Relaxed structures: ZnSe

In ZnSe, one Zn atom in 18 (site 3 of 6) was replaced by Mg, Cu or Cd. All runs used one cell of 36 atoms, in which the atoms and the lattice relaxed.

ZnSe (Cm), relaxed in r2SCAN:
{"group": "Cm", "cell": {"a": 6.935, "b": 4.004, "c": 19.786, "beta": 96.71}, "sites": [["Se", "2a", 0.0417, 0, 0.1247], ["Se", "2a", 0.1527, 0, 0.4583], ["Se", "2a", 0.1528, 0.5, 0.9583], ["Se", "2a", 0.2638, 0, 0.7918], ["Se", "2a", 0.3752, 0.5, 0.6253], ["Se", "2a", 0.4305, 0, 0.2918], ["Zn", "2a", 0, 0, 0.9999], ["Zn", "2a", 0.111, 0.5, 0.8335], ["Zn", "2a", 0.1111, 0, 0.3335], ["Zn", "2a", 0.2225, 0, 0.6671], ["Zn", "2a", 0.3334, 0.5, 0.5002], ["Zn", "2a", 0.389, 0, 0.1667]]}

ZnSe (Cm), relaxed in PBEsol:
{"group": "Cm", "cell": {"a": 6.896, "b": 3.981, "c": 19.671, "beta": 96.72}, "sites": [["Se", "2a", 0.0696, 0.5, 0.7082], ["Se", "2a", 0.1247, 0, 0.3747], ["Se", "2a", 0.2363, 0.5, 0.2082], ["Se", "2a", 0.3472, 0, 0.0417], ["Se", "2a", 0.3473, 0.5, 0.5417], ["Se", "2a", 0.4582, 0.5, 0.8752], ["Zn", "2a", 0.1109, 0.5, 0.8333], ["Zn", "2a", 0.1666, 0, 0.4998], ["Zn", "2a", 0.2775, 0.5, 0.333], ["Zn", "2a", 0.389, 0.5, 0.6665], ["Zn", "2a", 0.3891, 0, 0.1665], ["Zn", "2a", 0.5, 0.5, 0]]}

ZnSe (Cm), relaxed in r2SCAN+D3(BJ):
{"group": "Cm", "cell": {"a": 6.897, "b": 3.982, "c": 19.68, "beta": 96.71}, "sites": [["Se", "2a", 0.0417, 0, 0.1247], ["Se", "2a", 0.1527, 0, 0.4583], ["Se", "2a", 0.1528, 0.5, 0.9583], ["Se", "2a", 0.2638, 0, 0.7918], ["Se", "2a", 0.3752, 0.5, 0.6253], ["Se", "2a", 0.4305, 0, 0.2918], ["Zn", "2a", 0, 0, 0], ["Zn", "2a", 0.111, 0.5, 0.8335], ["Zn", "2a", 0.1111, 0, 0.3335], ["Zn", "2a", 0.2225, 0, 0.6671], ["Zn", "2a", 0.3334, 0.5, 0.5002], ["Zn", "2a", 0.389, 0, 0.1667]]}

Mg substituting for Zn (site 3 of 6) in ZnSe (Cm), 1 in 18, relaxed in r2SCAN:
36
Lattice="0.0001 6.9554 0.0001 6.0237 -3.4776 0.0001 -2.0086 -1.1597 -19.7001" pbc="T T T"
Se 4.01 -2.315 -18.901
Se 2.012 1.162 -18.901
Se 0 4.63 -18.901
Zn 4.005 -2.314 -16.448
Zn 2.015 1.164 -16.448
Zn -0.001 4.625 -16.448
Se -0.002 -0.001 -15.681
Se 4.014 -0.001 -15.607
Se 2.007 3.477 -15.607
Mg 0 0 -13.129
Zn 4.016 0 -13.145
Zn 2.008 3.478 -13.145
Se 2.076 -1.198 -12.282
Se 3.948 2.28 -12.282
Se 0 2.397 -12.282
Zn 2.024 -1.168 -9.826
Zn 0 2.337 -9.826
Zn 4 2.309 -9.826
Se 0 0 -9.035
Se 4.016 0 -8.995
Se 2.008 3.478 -8.995
Zn -0.001 -0.001 -6.576
Zn 4.016 -0.001 -6.545
Zn 2.007 3.478 -6.545
Se 4.019 -2.321 -5.741
Se 2.003 1.156 -5.744
Se -0.001 4.642 -5.741
Zn 4.018 -2.319 -3.282
Zn 2.006 1.158 -3.286
Zn 0.001 4.64 -3.282
Se 0.002 0.001 -2.462
Se 4.015 0.001 -2.467
Se 2.009 3.477 -2.467
Zn 0.003 0.002 -0.01
Zn 4.013 0.002 -0.013
Zn 2.008 3.474 -0.013

Mg substituting for Zn (site 3 of 6) in ZnSe (Cm), 1 in 18, relaxed in PBEsol:
36
Lattice="0.0002 6.9176 0.0002 5.9909 -3.4586 0.0002 -1.998 -1.1536 -19.5899" pbc="T T T"
Se 3.987 -2.302 -18.797
Se 2.002 1.156 -18.797
Se 0 4.604 -18.797
Zn 3.981 -2.301 -16.358
Zn 2.005 1.158 -16.358
Zn -0.002 4.598 -16.358
Se -0.002 -0.001 -15.603
Se 3.992 -0.001 -15.521
Se 1.995 3.457 -15.521
Mg 0 0 -13.053
Zn 3.994 0 -13.076
Zn 1.997 3.459 -13.076
Se 2.074 -1.197 -12.209
Se 3.918 2.262 -12.208
Se 0.001 2.395 -12.209
Zn 2.014 -1.163 -9.768
Zn 0 2.325 -9.768
Zn 3.976 2.296 -9.767
Se -0.001 0 -8.986
Se 3.994 0 -8.94
Se 1.996 3.459 -8.94
Zn -0.002 -0.001 -6.541
Zn 3.994 -0.001 -6.505
Zn 1.996 3.459 -6.505
Se 3.998 -2.31 -5.709
Se 1.991 1.149 -5.712
Se -0.001 4.617 -5.709
Zn 3.997 -2.307 -3.263
Zn 1.996 1.152 -3.267
Zn 0.001 4.615 -3.263
Se 3.994 0.002 -2.455
Se 1.998 3.458 -2.455
Se 0.003 0.001 -2.449
Zn 0.004 0.002 -0.01
Zn 3.99 0.002 -0.015
Zn 1.997 3.455 -0.015

Mg substituting for Zn (site 3 of 6) in ZnSe (Cm), 1 in 18, relaxed in r2SCAN+D3(BJ):
36
Lattice="0.0002 6.9169 0.0001 5.9903 -3.4583 0.0001 -1.9975 -1.1533 -19.5941" pbc="T T T"
Se 3.987 -2.302 -18.799
Se 2.001 1.155 -18.799
Se 0 4.604 -18.799
Zn 3.983 -2.301 -16.36
Zn 2.004 1.157 -16.36
Zn -0.001 4.6 -16.36
Se -0.002 -0.001 -15.595
Se 3.992 -0.001 -15.524
Se 1.996 3.458 -15.524
Mg 0 0 -13.058
Zn 3.994 0 -13.077
Zn 1.997 3.459 -13.077
Se 2.064 -1.191 -12.216
Se 3.927 2.267 -12.215
Se 0 2.383 -12.216
Zn 2.012 -1.162 -9.773
Zn 0 2.324 -9.773
Zn 3.978 2.296 -9.773
Se -0.001 0 -8.987
Se 3.993 0 -8.946
Se 1.997 3.459 -8.946
Zn -0.001 -0.001 -6.542
Zn 3.993 -0.001 -6.51
Zn 1.996 3.459 -6.51
Se 3.997 -2.309 -5.71
Se 1.991 1.15 -5.713
Se -0.001 4.616 -5.71
Zn 3.996 -2.306 -3.264
Zn 1.995 1.152 -3.268
Zn 0.001 4.614 -3.264
Se 3.993 0.001 -2.454
Se 1.998 3.457 -2.454
Se 0.002 0.001 -2.448
Zn 0.004 0.002 -0.009
Zn 3.99 0.002 -0.013
Zn 1.997 3.454 -0.013

Cu substituting for Zn (site 3 of 6) in ZnSe (Cm), 1 in 18, spin-polarized, relaxed in r2SCAN:
36
Lattice="-0.0006 6.9211 0.0036 5.9935 -3.4611 0.0036 -2.0154 -1.1636 -19.6108" pbc="T T T"
Zn 1.976 -1.165 -19.595
Zn -0.021 2.293 -19.595
Zn 3.973 2.294 -19.591
Se 3.973 -2.321 -18.781
Se 1.974 1.14 -18.775
Se -0.023 4.601 -18.781
Zn 3.992 -2.331 -16.318
Zn 1.957 1.13 -16.31
Zn -0.023 4.623 -16.318
Se -0.027 -0.016 -15.481
Se 3.974 -0.015 -15.515
Se 1.974 3.449 -15.515
Cu -0.007 -0.004 -13.067
Zn 3.992 -0.006 -13.057
Zn 1.991 3.46 -13.057
Se 1.959 -1.139 -12.281
Se -0.007 2.266 -12.281
Se 4.02 2.321 -12.285
Zn 1.998 -1.154 -9.838
Zn -0.001 2.307 -9.838
Zn 3.999 2.309 -9.837
Se 0 0 -8.995
Se 3.994 0.001 -8.997
Se 1.998 3.459 -8.997
Zn -0.005 -0.003 -6.553
Zn 3.991 -0.002 -6.549
Zn 1.994 3.457 -6.549
Se 3.99 -2.309 -5.724
Se 1.993 1.151 -5.722
Se -0.005 4.61 -5.724
Zn 3.992 -2.309 -3.267
Zn 1.994 1.151 -3.265
Zn -0.004 4.611 -3.267
Se -0.005 -0.003 -2.443
Se 3.992 -0.003 -2.439
Se 1.993 3.458 -2.439

Cu substituting for Zn (site 3 of 6) in ZnSe (Cm), 1 in 18, spin-polarized, relaxed in PBEsol:
36
Lattice="-0.0001 6.8801 0 5.9583 -3.4402 0 -1.986 -1.1466 -19.4829" pbc="T T T"
Zn 1.986 -1.146 -19.469
Zn 0 2.293 -19.469
Zn 3.973 2.294 -19.469
Se 3.973 -2.294 -18.658
Se 1.985 1.146 -18.658
Se 0 4.587 -18.658
Zn 3.991 -2.306 -16.21
Zn 1.965 1.135 -16.21
Zn -0.002 4.609 -16.21
Se -0.001 -0.001 -15.37
Se 3.971 -0.001 -15.416
Se 1.985 3.439 -15.416
Cu 0.002 0.001 -12.985
Zn 3.974 0.001 -12.971
Zn 1.988 3.441 -12.971
Se 1.947 -1.123 -12.212
Se 0.001 2.248 -12.212
Se 4.015 2.318 -12.212
Zn 1.986 -1.146 -9.782
Zn 0.001 2.293 -9.782
Zn 3.974 2.294 -9.782
Se 0.001 0.001 -8.94
Se 3.973 0.001 -8.947
Se 1.987 3.44 -8.947
Zn -0.001 -0.001 -6.514
Zn 3.97 -0.001 -6.514
Zn 1.985 3.439 -6.514
Se 3.97 -2.294 -5.691
Se 1.985 1.146 -5.69
Se -0.002 4.585 -5.691
Zn 3.972 -2.293 -3.249
Zn 1.987 1.147 -3.247
Zn 0 4.586 -3.249
Se 0 0 -2.427
Se 3.973 0 -2.426
Se 1.986 3.441 -2.426

Cu substituting for Zn (site 3 of 6) in ZnSe (Cm), 1 in 18, spin-polarized, relaxed in r2SCAN+D3(BJ):
36
Lattice="-0.0006 6.8823 0.004 5.96 -3.4417 0.004 -2.0059 -1.1581 -19.5023" pbc="T T T"
Zn 1.962 -1.16 -19.485
Zn -0.023 2.279 -19.485
Zn 3.949 2.28 -19.481
Se 3.949 -2.309 -18.675
Se 1.96 1.132 -18.669
Se -0.025 4.574 -18.675
Zn 3.967 -2.32 -16.228
Zn 1.944 1.122 -16.219
Zn -0.026 4.595 -16.228
Se -0.03 -0.017 -15.393
Se 3.949 -0.016 -15.429
Se 1.96 3.428 -15.429
Cu -0.008 -0.004 -12.996
Zn 3.969 -0.006 -12.984
Zn 1.979 3.44 -12.984
Se 1.946 -1.132 -12.214
Se -0.007 2.252 -12.214
Se 3.997 2.308 -12.218
Zn 1.987 -1.147 -9.785
Zn 0 2.295 -9.785
Zn 3.977 2.296 -9.784
Se 0 0 -8.946
Se 3.972 0.001 -8.948
Se 1.987 3.439 -8.948
Zn -0.005 -0.003 -6.517
Zn 3.969 -0.002 -6.514
Zn 1.983 3.438 -6.514
Se 3.968 -2.296 -5.692
Se 1.982 1.144 -5.69
Se -0.005 4.584 -5.692
Zn 3.969 -2.296 -3.249
Zn 1.983 1.145 -3.247
Zn -0.004 4.585 -3.249
Se -0.006 -0.003 -2.428
Se 3.969 -0.003 -2.424
Se 1.982 3.439 -2.424

Cd substituting for Zn (site 3 of 6) in ZnSe (Cm), 1 in 18, relaxed in r2SCAN:
36
Lattice="0.0004 6.9673 0.0009 6.0341 -3.4833 0.0009 -2.0161 -1.164 -19.7388" pbc="T T T"
Se 4.009 -2.318 -18.95
Se 2.016 1.164 -18.95
Se -0.003 4.631 -18.95
Zn 3.998 -2.313 -16.494
Zn 2.026 1.17 -16.494
Zn -0.004 4.619 -16.494
Se -0.005 -0.003 -15.78
Se 4.018 -0.002 -15.639
Se 2.007 3.481 -15.639
Cd -0.002 -0.001 -13.164
Zn 4.021 -0.001 -13.179
Zn 2.009 3.482 -13.179
Se 2.125 -1.229 -12.28
Se 3.904 2.254 -12.278
Se -0.002 2.455 -12.28
Zn 2.03 -1.174 -9.824
Zn -0.002 2.345 -9.824
Zn 4 2.309 -9.823
Se -0.003 -0.002 -9.055
Se 4.021 -0.001 -8.988
Se 2.009 3.483 -8.988
Zn -0.003 -0.002 -6.592
Zn 4.022 -0.001 -6.54
Zn 2.01 3.484 -6.54
Se 2.002 1.156 -5.751
Se 4.028 -2.328 -5.747
Se -0.002 4.652 -5.747
Zn 4.026 -2.324 -3.286
Zn 2.008 1.159 -3.294
Zn 0 4.649 -3.286
Se 0.002 0.001 -2.47
Se 4.021 0.001 -2.478
Se 2.012 3.481 -2.478
Zn 0.006 0.003 -0.017
Zn 4.017 0.004 -0.023
Zn 2.012 3.477 -0.023

Cd substituting for Zn (site 3 of 6) in ZnSe (Cm), 1 in 18, relaxed in PBEsol:
36
Lattice="0.0002 6.9251 0.0002 5.9974 -3.4623 0.0002 -2.0002 -1.1548 -19.6219" pbc="T T T"
Se 3.989 -2.302 -18.839
Se 2.006 1.158 -18.839
Se 0 4.605 -18.839
Zn 3.975 -2.297 -16.399
Zn 2.017 1.164 -16.398
Zn -0.002 4.591 -16.399
Se -0.003 -0.002 -15.69
Se 3.996 -0.001 -15.548
Se 1.997 3.461 -15.548
Cd 0 0 -13.087
Zn 3.999 0 -13.103
Zn 2 3.463 -13.103
Se 2.115 -1.221 -12.205
Se 3.883 2.242 -12.205
Se 0 2.442 -12.205
Zn 2.019 -1.166 -9.765
Zn 0 2.331 -9.765
Zn 3.977 2.296 -9.765
Se -0.001 -0.001 -9.001
Se 3.998 0 -8.937
Se 1.999 3.463 -8.937
Zn -0.002 -0.001 -6.553
Zn 3.998 -0.001 -6.503
Zn 1.998 3.463 -6.503
Se 4.004 -2.313 -5.713
Se 1.99 1.149 -5.718
Se -0.001 4.625 -5.713
Zn 4.003 -2.31 -3.267
Zn 1.997 1.153 -3.274
Zn 0.001 4.621 -3.267
Se 0.003 0.002 -2.454
Se 3.997 0.002 -2.463
Se 2 3.461 -2.463
Zn 0.006 0.003 -0.016
Zn 3.993 0.004 -0.023
Zn 2 3.456 -0.023

Cd substituting for Zn (site 3 of 6) in ZnSe (Cm), 1 in 18, relaxed in r2SCAN+D3(BJ):
36
Lattice="0.0007 6.9274 0.0014 5.9997 -3.4631 0.0014 -2.0071 -1.1588 -19.6356" pbc="T T T"
Se 3.982 -2.305 -18.852
Se 2.004 1.157 -18.852
Se -0.005 4.601 -18.852
Zn 3.972 -2.3 -16.411
Zn 2.014 1.163 -16.411
Zn -0.006 4.59 -16.411
Se -0.007 -0.004 -15.706
Se 3.993 -0.003 -15.558
Se 1.994 3.46 -15.558
Cd -0.004 -0.002 -13.095
Zn 3.996 -0.002 -13.111
Zn 1.997 3.462 -13.111
Se 2.119 -1.227 -12.211
Se 3.874 2.237 -12.209
Se -0.004 2.448 -12.211
Zn 2.019 -1.169 -9.77
Zn -0.003 2.332 -9.77
Zn 3.975 2.295 -9.769
Se -0.004 -0.002 -9.008
Se 3.997 -0.002 -8.938
Se 1.997 3.462 -8.938
Zn -0.003 -0.002 -6.559
Zn 3.998 -0.002 -6.504
Zn 1.998 3.464 -6.504
Se 4.005 -2.315 -5.715
Se 1.989 1.149 -5.72
Se -0.002 4.626 -5.715
Zn 4.003 -2.311 -3.268
Zn 1.996 1.152 -3.275
Zn 0 4.622 -3.268
Se 0.002 0.001 -2.456
Se 3.998 0.001 -2.464
Se 2 3.461 -2.464
Zn 0.007 0.004 -0.017
Zn 3.993 0.005 -0.023
Zn 2.001 3.456 -0.023
